Relaxed structures: VNb2TaO8

Shear strain was applied to VNb2TaO8 between [010] and [100]. The strain is the decrease of the right angle between them, in hundredths of a radian. Indices refer to the conventional cell of the ordered crystal (Pm). Only the atoms relaxed in the strained cells.

VNb2TaO8 (Pm), +2.25% shear strain between [010] and [100], spin-polarized, relaxed in PBEsol (VASP):
12
Lattice="0.0539 4.7876 -0.0001 2.9569 0.0333 0 -0.0008 -0.0671 -9.5785" pbc="T T T"
O 1.472 0.969 -8.598
O 2.971 3.408 -8.149
Nb 1.503 2.339 -7.215
O 0.026 1.368 -6.161
O 1.532 3.81 -5.737
Ta 3.003 4.74 -4.681
O 1.463 0.938 -3.803
O 2.99 3.339 -3.36
V 1.514 2.397 -2.376
O 0.029 1.427 -1.459
O 1.543 3.787 -1.016
Nb 0.014 0.033 -0.127

VNb2TaO8 (Pm), +4.5% shear strain between [010] and [100], spin-polarized, relaxed in PBEsol (VASP):
12
Lattice="0.1077 4.7876 -0.0001 2.9569 0.0665 0 -0.0015 -0.0671 -9.5785" pbc="T T T"
O 1.466 0.987 -8.599
O 2.985 3.443 -8.147
Nb 1.527 2.356 -7.217
O 0.051 1.368 -6.163
O 1.586 3.827 -5.735
Ta 3.049 4.774 -4.682
O 1.447 0.955 -3.805
O 3.024 3.375 -3.358
V 1.549 2.413 -2.376
O 0.059 1.424 -1.46
O 1.607 3.801 -1.014
Nb 0.029 0.032 -0.126

VNb2TaO8 (Pm), +6.75% shear strain between [010] and [100], spin-polarized, relaxed in PBEsol (VASP):
12
Lattice="0.1616 4.7876 -0.0001 2.9569 0.0998 0 -0.0023 -0.0671 -9.5785" pbc="T T T"
O 1.459 1.005 -8.6
O 3.001 3.479 -8.144
Nb 1.553 2.372 -7.219
O 0.078 1.369 -6.164
O 1.64 3.844 -5.732
Ta 3.096 4.809 -4.683
O 1.432 0.972 -3.808
O 3.057 3.412 -3.357
V 1.583 2.429 -2.377
O 0.088 1.419 -1.462
O 1.671 3.814 -1.012
Nb 0.042 0.031 -0.123
